Crystal record: NaMnPO5 (P-1)

This crystal was modelled from LiMnPO5 (P-1) by replacing Li by Na.

How was it computed?
r2SCAN: meta-GGA DFT (VASP), gave the structure
G0W0@HSE06: many-body GW (VASP), at the r2SCAN geometry

Computing times, on virtual CPUs of a shared Intel Xeon server
Method | k-points | One run
r2SCAN (VASP) | 7×7×5 | not given
G0W0@HSE06 (VASP) | 2×2×2 | not given
evGW@r2SCAN (VASP) | 2×2×2 | not given
PBEsol+DMFT (w2dynamics) | 8×8×6 | 23 min on 8 CPUs
One run is the wall time to compute the 16-atom cell from scratch, at fixed geometry with those k-points, plus any analysis of its bands, orbitals and charges, which differs between methods. DMFT's k-points and times are for primitive cells, which can have fewer atoms, and one run covers its bands and all the iterations of its loop.

To within 0.02 Å, the relaxed crystal has the higher symmetry C2/c. In a test of crystals so near a higher symmetry, about one in twenty had stopped over 1 meV per atom short of its minimum. The G0W0@HSE06 k-mesh misses a band edge, which was reached by a step of 0.08 eV along the r2SCAN bands. The formation energy's elemental references include antiferromagnetic fcc Mn and orthorhombic P. Bulk NaMnPO5 was computed with one antiparallel order, which can lower its symmetry. At its relaxed geometry under PBEsol, the parallel order ends about 175 meV per magnetic atom higher, and no other order was tried.

Where are the atoms?
The crystal is triclinic (P-1). Its primitive cell in extended XYZ format, in Å:
16
Lattice="5.259 -0.2552 0.0555 -1.0928 5.1516 -0.0075 -1.9308 -2.2009 6.1404" pbc="T T T"
Na 0.532 2.809 1.546
Na 1.703 -0.114 4.643
O -1.147 4.234 1.531
O 3.382 -1.538 4.658
O -1.861 1.587 5.382
O 4.097 1.108 0.807
O -0.535 3.129 3.839
O 2.77 -0.433 2.35
O -0.29 0.635 3.636
O 2.526 2.061 2.553
O 1.598 0.948 0.577
O 0.637 1.747 5.612
P -0.537 1.795 4.617
P 2.772 0.9 1.572
Mn 0 0 0
Mn -0.965 -1.1 3.07

What does the calculation predict?
Band gap (eV): r2SCAN gives 1.19, G0W0@HSE06 gives 3.08
Formation energy (eV/atom): r2SCAN gives −2.299
Volume per atom (Å³): r2SCAN gives 10.33

In r2SCAN the gap is nearly direct; the valence edge is mainly O p and Mn d; the conduction edge is mainly Mn d and O p. evGW@r2SCAN tends to overestimate gaps. The self-consistent evGW@r2SCAN in the program VASP gives a band gap of 3.39 eV. Dynamical mean-field theory (PBEsol+DMFT in w2dynamics; U = 6.8 eV and J = 0.76 eV on Mn d; a static U of 8 eV on O p and 2 eV on P p) describes the paramagnet at 600 K. Such results depend on U and J, and a gap is typically 0.6 eV off. The paramagnet is an insulator, whose states are 51% Mn d just below the gap and 69% just above. It has a gap of about 1.2 eV and unscreened d moments of up to 2.9 μB.

What is known of its stability?
At 0 K, the machine-learned potential MACE-MPA-0 finds it unstable against strain.